Relaxed structures from a DFT study of interstitial B in InP (F-43m)

They can include metastable forms and reference structures, such as a clean host or a free molecule. Learned potentials proposed many of the starting structures, and made any amorphous part.

A periodic cell (BIn27P27, charge +1), relaxed in DD-RSH-CAM:
55
Lattice="-8.8286 0 8.8286 0 8.8286 8.8286 -8.8286 8.8286 0" pbc="T T T"
In -2.954 5.783 2.929
In -5.911 8.74 2.915
In -8.854 11.692 2.914
P -4.416 4.353 4.408
P -7.375 7.29 4.399
P -10.308 10.229 4.397
In -5.923 5.805 5.85
In -8.841 8.766 5.866
In -11.791 11.689 5.852
In -5.906 11.723 5.877
In -3.132 8.931 6.031
In -8.718 14.533 5.992
P -10.305 7.289 7.336
P -7.369 10.233 7.336
P -10.343 13.167 7.343
P -7.366 4.339 7.351
P -4.456 7.254 7.352
P -13.241 10.233 7.355
In -8.859 5.809 8.796
In -11.785 8.74 8.805
In -5.902 8.771 8.812
In -14.723 11.7 8.816
In -8.828 11.723 8.799
In -11.773 14.666 8.835
In -8.84 17.587 8.825
In -2.972 11.744 8.861
In -5.853 14.635 8.857
P -10.306 4.351 10.293
P -13.23 7.284 10.306
P -7.357 7.257 10.267
P -16.193 10.23 10.286
P -4.429 10.229 10.287
P -10.341 10.262 10.258
P -13.253 13.179 10.278
P -7.365 13.172 10.289
P -10.307 16.123 10.298
In -8.666 8.95 11.584
In -5.851 11.748 11.746
In -11.775 11.741 11.764
In -8.835 14.649 11.755
In -14.696 14.663 11.766
In -11.785 17.599 11.758
B -10.492 7.053 13.054
P -13.284 10.256 13.192
P -7.293 10.294 13.235
P -16.195 13.171 13.196
P -10.301 13.181 13.236
P -13.24 16.12 13.238
P -9.531 8.13 14.013
In -8.842 11.715 14.703
In -11.778 14.646 14.706
In -14.702 17.589 14.709
P -10.318 10.289 16.24
P -13.252 13.174 16.173
P -16.128 16.112 16.236

A periodic cell (BIn27P27, net moment 1 μB), relaxed in DD-RSH-CAM:
55
Lattice="-8.8286 0 8.8286 0 8.8286 8.8286 -8.8286 8.8286 0" pbc="T T T"
In -2.711 0.227 2.811
In -5.929 2.949 2.999
In -0.056 2.964 2.964
In -2.997 5.909 2.984
In -5.95 8.843 2.975
P -4.465 4.43 4.457
P -7.407 7.359 4.451
P -10.306 10.377 4.524
In -8.803 2.887 5.926
In -5.944 5.895 5.933
In -8.857 8.829 5.931
In -2.994 8.841 5.923
In -5.949 11.756 5.92
In -3.035 2.971 5.965
In -11.687 5.807 6.004
In -0.109 5.882 5.966
P -7.398 4.409 7.403
P -10.344 7.393 7.424
P -4.461 7.361 7.397
P -13.334 10.28 7.376
P -7.399 10.297 7.423
P -10.397 13.247 7.453
In -8.81 0.033 8.788
In -2.996 11.809 8.833
In -8.873 5.887 8.861
In -3.037 5.908 8.93
In -5.922 8.818 8.877
In -11.85 8.866 8.872
In -14.742 11.777 8.878
In -8.89 11.776 8.878
In -5.957 14.734 8.877
P -10.233 16.208 10.23
P -10.363 4.43 10.332
P -13.301 7.366 10.338
P -7.435 7.377 10.331
P -16.24 10.314 10.333
P -10.376 10.319 10.35
P -4.453 10.327 10.323
P -7.401 13.232 10.345
P -13.364 13.268 10.386
In -8.892 8.858 11.811
In -11.845 11.81 11.819
In -8.882 14.716 11.811
In -6.093 5.885 11.886
P -12.279 15.597 12.501
P -10.35 7.365 13.285
P -13.301 10.3 13.281
P -7.36 10.259 13.28
P -16.319 13.198 13.342
P -10.262 13.158 13.303
B -13.729 16.116 13.397
In -14.751 17.567 14.732
P -10.348 10.315 16.212
P -13.321 13.267 16.202
P -16.242 16.17 16.208

A periodic cell (BIn27P27, charge -1), relaxed in DD-RSH-CAM:
55
Lattice="-8.8286 0 8.8286 0 8.8286 8.8286 -8.8286 8.8286 0" pbc="T T T"
In -0.279 2.641 2.89
In -8.852 5.939 2.925
In -2.995 5.918 2.948
P -4.413 4.388 4.414
P -7.334 7.389 4.367
P -10.348 10.135 4.576
In -5.879 5.917 5.833
In -2.929 8.819 5.903
In -11.75 11.798 5.906
In -11.644 5.863 6.013
In -8.799 8.662 6.009
P -7.293 4.326 7.232
P -13.078 10.133 7.31
P -7.359 10.303 7.337
P -4.412 7.338 7.362
P -10.277 13.266 7.381
P -10.069 7.107 7.588
In -5.934 2.638 8.554
In -14.734 5.939 8.806
In -5.887 8.837 8.804
In -8.821 11.764 8.835
In -11.647 8.66 8.86
In -11.773 14.706 8.873
In -17.466 9.183 9.023
In -8.486 5.47 9.165
P -10.234 16.275 10.229
P -13.291 7.389 10.324
P -10.319 10.303 10.299
P -4.415 10.283 10.303
P -13.416 13.164 10.298
P -7.363 13.265 10.295
P -10.423 4.332 10.358
P -7.303 7.383 10.354
B -16.065 10.556 10.424
P -15.596 12.378 10.891
In -14.852 9.023 11.634
In -8.853 8.836 11.771
In -11.854 11.764 11.755
In -5.903 11.771 11.755
In -11.76 17.627 11.755
In -14.597 14.9 11.893
P -16.193 13.165 13.072
P -10.297 7.34 13.247
P -13.243 10.242 13.242
P -7.354 10.282 13.243
P -10.339 13.256 13.18
P -13.104 16.211 13.382
In -14.732 11.764 14.629
In -8.896 11.772 14.652
In -17.617 14.708 14.713
In -14.73 17.626 14.728
P -13.308 13.257 16.144
P -10.294 10.301 16.194
P -16.257 16.275 16.252
In -11.835 11.775 17.589

A periodic cell (BIn27P27, charge -3), relaxed in DD-RSH-CAM:
55
Lattice="-8.8286 0 8.8286 0 8.8286 8.8286 -8.8286 8.8286 0" pbc="T T T"
In -8.84 5.922 2.943
In -3.02 5.922 2.919
In -9.085 11.417 3.197
P -7.381 7.507 4.302
P -4.416 4.378 4.383
P -10.554 10.033 4.669
In -5.823 6.082 5.635
In -8.769 2.943 5.828
In -5.944 11.744 5.906
In -8.9 8.626 6.021
In -11.848 11.749 5.953
In -8.816 14.756 5.969
P -7.207 4.547 7.005
P -4.343 7.404 7.279
P -13.211 10.113 7.338
P -7.372 10.182 7.381
P -10.278 13.207 7.356
P -10.193 7.03 7.549
In -5.41 3.318 8.365
In -14.727 5.927 8.834
In -2.686 6.099 8.754
In -11.709 8.656 8.832
In -5.912 8.685 8.847
In -8.819 11.715 8.83
In -2.978 11.739 8.877
In -8.622 5.314 9.036
In -17.471 9.188 9.06
P -7.097 3.348 10.092
P -12.894 13.414 10.149
P -7.354 7.172 10.304
P -10.274 10.202 10.294
P -4.448 10.18 10.312
P -7.367 13.228 10.304
P -10.184 16.35 10.315
P -13.35 7.445 10.363
P -10.443 4.271 10.508
B -16.475 10.474 10.597
In -14.949 9.167 11.585
In -14.903 14.173 11.6
In -8.801 8.692 11.739
In -11.731 11.782 11.7
In -5.898 11.715 11.755
In -11.907 17.461 11.837
P -7.349 10.195 13.214
P -13.267 10.362 13.18
P -10.293 13.24 13.23
P -13.415 15.874 13.159
P -10.332 7.341 13.27
P -16.404 13.116 13.384
In -11.742 8.97 14.671
In -14.717 17.493 14.664
In -11.792 14.694 14.751
P -10.248 10.358 16.202
P -13.289 13.196 16.225
P -16.256 16.28 16.295

A periodic cell (BIn27P27, charge -2, net moment 1 μB), relaxed in DD-RSH-CAM:
55
Lattice="-8.8286 0 8.8286 0 8.8286 8.8286 -8.8286 8.8286 0" pbc="T T T"
In -3.005 5.922 2.919
In -8.837 5.9 2.955
In -9.097 11.424 3.173
P -7.377 7.469 4.33
P -4.42 4.395 4.394
P -10.539 10.048 4.659
In -5.837 6.053 5.703
In -8.778 2.927 5.862
In -2.992 2.942 5.931
In -5.936 11.753 5.879
In -8.883 8.652 6.01
P -7.217 4.504 7.101
P -4.356 7.406 7.298
P -13.163 10.104 7.297
P -7.374 10.216 7.367
P -10.278 13.227 7.357
P -10.21 7.074 7.518
In -5.375 3.238 8.38
In -14.726 5.919 8.828
In -2.743 6.071 8.773
In -11.701 8.674 8.845
In -5.899 8.741 8.834
In -8.818 11.734 8.829
In -2.965 11.75 8.863
In -8.664 5.455 9.007
In -17.513 9.099 9.044
P -7.11 3.21 10.06
P -12.957 13.379 10.19
P -7.353 7.234 10.298
P -13.336 7.43 10.347
P -10.274 10.226 10.292
P -4.434 10.212 10.315
P -7.363 13.233 10.304
P -10.213 16.303 10.329
P -10.399 4.29 10.475
B -16.515 10.389 10.593
In -14.949 9.097 11.589
In -14.866 14.327 11.632
In -11.738 11.763 11.729
In -8.812 8.732 11.755
In -5.893 11.732 11.759
In -11.898 17.49 11.829
P -7.347 10.222 13.223
P -13.284 10.334 13.174
P -10.287 13.219 13.244
P -13.383 15.92 13.186
P -10.326 7.346 13.262
P -16.372 13.12 13.306
In -11.751 8.949 14.671
In -11.786 14.673 14.748
In -14.729 17.516 14.666
In -17.635 14.747 14.759
P -10.257 10.331 16.211
P -13.29 13.195 16.215
P -16.249 16.26 16.275

A periodic cell (BIn27P27, charge -1), relaxed in HSE06:
55
Lattice="-8.8286 0 8.8286 0 8.8286 8.8286 -8.8286 8.8286 0" pbc="T T T"
In -0.224 2.755 2.888
In -8.829 5.918 2.942
In -2.968 5.9 2.966
P -4.407 4.378 4.42
P -7.319 7.357 4.398
P -10.34 10.177 4.509
In -11.723 5.858 5.934
In -5.862 5.9 5.86
In -8.788 8.73 5.947
In -11.753 11.778 5.904
In -8.802 14.727 5.943
P -7.338 4.368 7.257
P -13.148 10.178 7.318
P -4.391 7.336 7.367
P -7.346 10.284 7.359
P -10.274 13.236 7.385
P -10.2 7.229 7.456
In -5.939 2.756 8.606
In -14.714 5.918 8.826
In -5.881 8.811 8.818
In -8.81 11.752 8.846
In -2.987 11.758 8.773
In -8.717 5.701 8.938
In -11.709 8.73 8.868
In -11.716 14.724 8.859
In -17.451 9.153 9.038
P -10.399 4.369 10.317
P -13.257 7.356 10.337
P -7.343 7.35 10.316
P -10.298 10.285 10.31
P -4.414 10.275 10.301
P -13.269 13.202 10.269
P -7.35 13.246 10.306
P -10.212 16.263 10.258
B -16.031 10.437 10.457
P -15.536 12.239 10.951
In -14.821 8.949 11.661
In -8.841 8.812 11.777
In -11.817 11.76 11.763
In -5.892 11.755 11.765
In -14.673 14.788 11.819
In -11.766 17.611 11.75
P -13.243 10.254 13.241
P -7.357 10.275 13.244
P -16.223 13.203 13.222
P -10.318 13.243 13.202
P -10.292 7.338 13.267
P -13.187 16.178 13.299
In -11.763 8.838 14.725
In -14.723 11.759 14.666
In -8.884 11.757 14.672
In -14.736 17.612 14.72
P -10.278 10.286 16.209
P -13.285 13.242 16.166
P -16.227 16.263 16.274

A periodic cell (BIn27P27, charge +2, net moment 1 μB), relaxed in HSE06:
55
Lattice="-8.8286 0 8.8286 0 8.8286 8.8286 -8.8286 8.8286 0" pbc="T T T"
In -5.966 5.974 0.021
In -0.089 0.09 0.088
In -2.894 2.905 0.059
In -2.942 0.015 2.95
In -0.02 2.93 2.929
In -8.801 5.901 2.92
In -5.898 8.804 2.928
In -5.889 2.976 2.955
In -2.97 5.907 2.964
P -4.419 4.424 4.419
P -7.353 7.351 4.413
P -10.302 10.315 4.434
In -8.801 2.946 5.877
In -2.958 2.971 5.885
In -11.527 5.92 5.887
In -5.889 5.892 5.884
In -8.826 8.82 5.861
In -2.938 8.804 5.886
In -5.92 11.496 5.905
In -5.981 0.053 5.977
In -0.029 5.975 5.963
P -7.351 4.41 7.348
P -4.411 7.351 7.349
P -13.231 10.299 7.345
P -10.289 13.24 7.343
P -10.263 7.415 7.414
P -7.424 10.242 7.421
In -5.882 2.943 8.795
In -8.809 5.88 8.802
In -2.927 5.896 8.795
In -5.866 8.817 8.814
In -11.792 8.864 8.854
In -8.854 11.8 8.851
P -13.213 13.223 10.244
P -10.298 4.469 10.309
P -13.239 7.353 10.291
P -7.417 7.419 10.259
P -16.163 10.336 10.324
P -10.319 10.326 10.314
P -4.443 10.309 10.304
P -7.344 13.242 10.288
P -10.333 16.175 10.327
In -5.901 5.919 11.529
In -8.86 8.868 11.785
In -11.79 11.793 11.78
P -10.293 7.354 13.234
P -13.219 10.244 13.212
P -7.348 10.302 13.228
P -10.247 13.222 13.206
P -15.898 13.441 13.481
P -13.497 15.888 13.503
B -14.361 14.341 14.371
P -13.467 13.429 15.895
P -10.329 10.334 16.158
P -16.281 16.283 16.277

A periodic cell (BIn27P27, charge -1), relaxed in DD-RSH-CAM:
55
Lattice="-8.8286 0 8.8286 0 8.8286 8.8286 -8.8286 8.8286 0" pbc="T T T"
In -0.22 2.825 2.905
In -8.837 5.914 2.944
In -2.957 5.898 2.97
P -4.399 4.382 4.429
P -7.325 7.343 4.41
P -10.333 10.191 4.497
In -11.742 5.855 5.916
In -5.858 5.898 5.871
In -8.79 8.739 5.939
In -11.744 11.776 5.912
In -8.799 14.747 5.971
P -7.359 4.38 7.255
P -13.158 10.191 7.325
P -10.228 7.244 7.43
P -4.38 7.335 7.37
P -7.345 10.279 7.361
P -10.267 13.239 7.392
In -5.921 2.824 8.61
In -14.713 5.914 8.82
In -5.876 8.805 8.82
In -2.99 11.755 8.766
In -8.738 5.732 8.916
In -11.717 8.738 8.868
In -8.806 11.749 8.85
In -11.688 14.745 8.863
In -17.445 9.169 9.043
P -13.237 13.215 10.247
P -10.4 4.383 10.295
P -13.247 7.342 10.332
P -7.351 7.348 10.308
P -10.294 10.279 10.312
P -4.412 10.277 10.302
P -7.348 13.249 10.31
P -10.197 16.281 10.264
B -16.034 10.401 10.455
P -15.476 12.136 11.011
In -14.827 8.9 11.658
In -5.875 5.914 11.788
In -8.838 8.805 11.783
In -11.823 11.749 11.757
In -5.887 11.759 11.771
In -11.77 17.61 11.757
P -13.258 10.24 13.226
P -7.355 10.276 13.246
P -10.327 13.237 13.197
P -10.289 7.336 13.278
P -16.245 13.217 13.251
P -13.214 16.159 13.272
In -11.77 8.841 14.718
In -14.73 11.749 14.659
In -8.891 11.753 14.67
In -14.727 17.61 14.717
P -10.28 10.279 16.208
P -13.291 13.237 16.156
P -16.221 16.282 16.288

A periodic cell (BIn27P27, charge -1), relaxed in r2SCAN+rVV10:
55
Lattice="-8.8286 0 8.8286 0 8.8286 8.8286 -8.8286 8.8286 0" pbc="T T T"
In -0.22 2.825 2.905
In -8.837 5.914 2.944
In -2.957 5.898 2.97
P -4.399 4.382 4.429
P -7.325 7.343 4.41
P -10.333 10.191 4.497
In -11.742 5.855 5.916
In -5.858 5.898 5.871
In -8.79 8.739 5.939
In -11.744 11.776 5.912
In -8.799 14.747 5.971
P -7.359 4.38 7.255
P -13.158 10.191 7.325
P -10.228 7.244 7.43
P -4.38 7.335 7.37
P -7.345 10.279 7.361
P -10.267 13.239 7.392
In -5.921 2.824 8.61
In -14.713 5.914 8.82
In -5.876 8.805 8.82
In -2.99 11.755 8.766
In -8.738 5.732 8.916
In -11.717 8.738 8.868
In -8.806 11.749 8.85
In -11.688 14.745 8.863
In -17.445 9.169 9.043
P -13.237 13.215 10.247
P -10.4 4.383 10.295
P -13.247 7.342 10.332
P -7.351 7.348 10.308
P -10.294 10.279 10.312
P -4.412 10.277 10.302
P -7.348 13.249 10.31
P -10.197 16.281 10.264
B -16.034 10.401 10.455
P -15.476 12.136 11.011
In -14.827 8.9 11.658
In -5.875 5.914 11.788
In -8.838 8.805 11.783
In -11.823 11.749 11.757
In -5.887 11.759 11.771
In -11.77 17.61 11.757
P -13.258 10.24 13.226
P -7.355 10.276 13.246
P -10.327 13.237 13.197
P -10.289 7.336 13.278
P -16.245 13.217 13.251
P -13.214 16.159 13.272
In -11.77 8.841 14.718
In -14.73 11.749 14.659
In -8.891 11.753 14.67
In -14.727 17.61 14.717
P -10.28 10.279 16.208
P -13.291 13.237 16.156
P -16.221 16.282 16.288

A periodic cell (BIn27P27, charge +2, net moment 1 μB), relaxed in DD-RSH-CAM:
55
Lattice="-8.8286 0 8.8286 0 8.8286 8.8286 -8.8286 8.8286 0" pbc="T T T"
In -2.93 2.934 0.031
In -5.973 5.984 0.028
In -0.104 0.104 0.101
In -8.799 5.896 2.921
In -5.898 8.801 2.931
In -2.951 0.017 2.955
In -0.008 2.949 2.951
In -5.89 2.97 2.962
In -2.966 5.906 2.969
P -4.419 4.422 4.422
P -7.357 7.349 4.414
P -10.307 10.316 4.433
In -8.795 2.936 5.883
In -2.957 2.967 5.889
In -11.521 5.91 5.887
In -5.887 5.89 5.883
In -8.825 8.82 5.857
In -2.935 8.798 5.89
In -5.91 11.498 5.902
In -5.976 0.042 5.979
In -0.022 5.978 5.968
P -7.35 4.412 7.349
P -13.231 10.295 7.347
P -10.286 13.239 7.343
P -4.414 7.347 7.353
P -10.262 7.415 7.409
P -7.422 10.246 7.413
In -5.889 2.933 8.794
In -8.816 5.874 8.803
In -2.921 5.895 8.794
In -5.866 8.82 8.81
In -8.851 11.796 8.849
In -11.788 8.862 8.853
P -7.418 7.418 10.247
P -13.212 13.216 10.234
P -10.307 4.463 10.313
P -13.236 7.356 10.294
P -16.168 10.34 10.337
P -10.315 10.322 10.315
P -4.445 10.311 10.307
P -7.343 13.238 10.289
P -10.34 16.177 10.338
In -5.899 5.915 11.513
In -8.853 8.861 11.784
In -11.786 11.789 11.776
P -10.288 7.356 13.237
P -13.212 10.242 13.21
P -7.347 10.293 13.232
P -10.242 13.211 13.206
P -15.9 13.447 13.471
P -13.485 15.898 13.479
B -14.344 14.338 14.349
P -13.474 13.443 15.9
P -10.34 10.34 16.159
P -16.291 16.298 16.289

A periodic cell (BIn27P27, atomic moments summing to 0.5 μB), relaxed in r2SCAN+rVV10:
55
Lattice="-8.8286 0 8.8286 0 8.8286 8.8286 -8.8286 8.8286 0" pbc="T T T"
In -2.968 2.972 0.062
In -5.801 2.976 2.9
In -5.91 8.74 2.858
In -8.826 11.693 2.865
P -4.371 4.401 4.392
P -7.378 7.295 4.366
P -10.306 10.246 4.366
In -5.908 5.827 5.828
In -8.842 8.779 5.835
In -11.8 11.692 5.849
In -8.87 14.518 5.788
In -5.9 11.727 5.861
In -3.145 9 5.989
P -7.371 4.353 7.309
P -10.312 7.296 7.304
P -4.434 7.283 7.324
P -13.278 10.209 7.301
P -7.361 10.229 7.319
P -10.328 13.134 7.342
In -0.02 8.736 8.739
In -5.901 2.873 8.769
In -8.854 5.824 8.773
In -11.816 8.74 8.772
In -5.89 8.774 8.797
In -8.817 11.724 8.784
In -11.761 14.655 8.788
In -5.895 14.681 8.791
P -16.203 10.208 10.217
P -10.356 10.266 10.201
P -13.259 13.181 10.235
P -10.293 4.4 10.306
P -13.215 7.258 10.293
P -7.363 7.281 10.252
P -4.421 10.246 10.273
P -7.351 13.187 10.261
P -10.308 16.122 10.261
In -8.694 8.986 11.56
In -11.781 11.736 11.723
In -8.841 14.647 11.725
In -14.704 14.654 11.731
In -11.777 17.604 11.732
In -11.671 5.899 11.841
P -13.316 10.275 13.144
B -10.262 6.912 13.233
P -7.251 10.345 13.179
P -16.155 13.131 13.161
P -10.311 13.175 13.207
P -13.247 16.122 13.201
P -9.65 8.465 13.883
In -5.935 8.74 14.662
In -8.85 11.699 14.676
In -11.79 14.648 14.676
P -16.223 16.051 16.111
P -13.255 13.185 16.163
P -10.346 10.342 16.268
